Relaxed structures: SrPd5Ge2

Biaxial strain was applied to SrPd5Ge2 in the (001) plane. Positive strain is tensile. Indices refer to the conventional cell of the ordered crystal (Immm). The atoms and the rest of the lattice relaxed, so that the only stress is the imposed one.

SrPd5Ge2 (Immm), relaxed in PBEsol (VASP):
{"group": "Immm", "cell": {"a": 3.917, "b": 7.163, "c": 9.934}, "sites": [["Ge", "4j", 0, 0.5, 0.2443], ["Pd", "2d", 0, 0.5, 0], ["Pd", "8l", 0, 0.1925, 0.3504], ["Sr", "2a", 0, 0, 0]]}

SrPd5Ge2 (Immm), +1.2% biaxial strain in the (001) plane, relaxed in r2SCAN (VASP):
{"group": "Immm", "cell": {"a": 4.028, "b": 7.273, "c": 9.896}, "sites": [["Ge", "4j", 0, 0.5, 0.2443], ["Pd", "2d", 0, 0.5, 0], ["Pd", "8l", 0, 0.1912, 0.3476], ["Sr", "2a", 0, 0, 0]]}

SrPd5Ge2 (Immm), +1.2% biaxial strain in the (001) plane, relaxed in PBEsol (VASP):
{"group": "Immm", "cell": {"a": 3.964, "b": 7.249, "c": 9.805}, "sites": [["Ge", "4j", 0, 0.5, 0.2461], ["Pd", "2d", 0, 0.5, 0], ["Pd", "8l", 0, 0.1908, 0.3491], ["Sr", "2a", 0, 0, 0]]}

SrPd5Ge2 (Immm), +2.4% biaxial strain in the (001) plane, relaxed in r2SCAN (VASP):
{"group": "Immm", "cell": {"a": 4.076, "b": 7.359, "c": 9.778}, "sites": [["Ge", "4j", 0, 0.5, 0.246], ["Pd", "2d", 0, 0.5, 0], ["Pd", "8l", 0, 0.1896, 0.3462], ["Sr", "2a", 0, 0, 0]]}

SrPd5Ge2 (Immm), +2.4% biaxial strain in the (001) plane, relaxed in PBEsol (VASP):
{"group": "Immm", "cell": {"a": 4.011, "b": 7.335, "c": 9.688}, "sites": [["Ge", "4j", 0, 0.5, 0.2477], ["Pd", "2d", 0, 0.5, 0], ["Pd", "8l", 0, 0.1893, 0.3477], ["Sr", "2a", 0, 0, 0]]}

SrPd5Ge2 (Immm), +3.6% biaxial strain in the (001) plane, relaxed in r2SCAN (VASP):
{"group": "Immm", "cell": {"a": 4.124, "b": 7.446, "c": 9.665}, "sites": [["Ge", "4j", 0, 0.5, 0.2477], ["Pd", "2d", 0, 0.5, 0], ["Pd", "8l", 0, 0.1881, 0.3447], ["Sr", "2a", 0, 0, 0]]}

SrPd5Ge2 (Immm), +3.6% biaxial strain in the (001) plane, relaxed in PBEsol (VASP):
{"group": "Immm", "cell": {"a": 4.058, "b": 7.421, "c": 9.577}, "sites": [["Ge", "4j", 0, 0.5, 0.2494], ["Pd", "2d", 0, 0.5, 0], ["Pd", "8l", 0, 0.1879, 0.3463], ["Sr", "2a", 0, 0, 0]]}

SrPd5Ge2 (Immm), +3.6% biaxial strain in the (001) plane, other dimensions held, relaxed in r2SCAN (VASP):
{"group": "Immm", "cell": {"a": 4.124, "b": 7.446, "c": 10.024}, "sites": [["Ge", "4j", 0, 0.5, 0.2425], ["Pd", "2d", 0, 0.5, 0], ["Pd", "8l", 0, 0.1891, 0.3432], ["Sr", "2a", 0, 0, 0]]}

SrPd5Ge2 (Immm), +3.6% biaxial strain in the (001) plane, other dimensions held, relaxed in PBEsol (VASP):
{"group": "Immm", "cell": {"a": 4.058, "b": 7.421, "c": 9.934}, "sites": [["Ge", "4j", 0, 0.5, 0.2441], ["Pd", "2d", 0, 0.5, 0], ["Pd", "8l", 0, 0.189, 0.3454], ["Sr", "2a", 0, 0, 0]]}
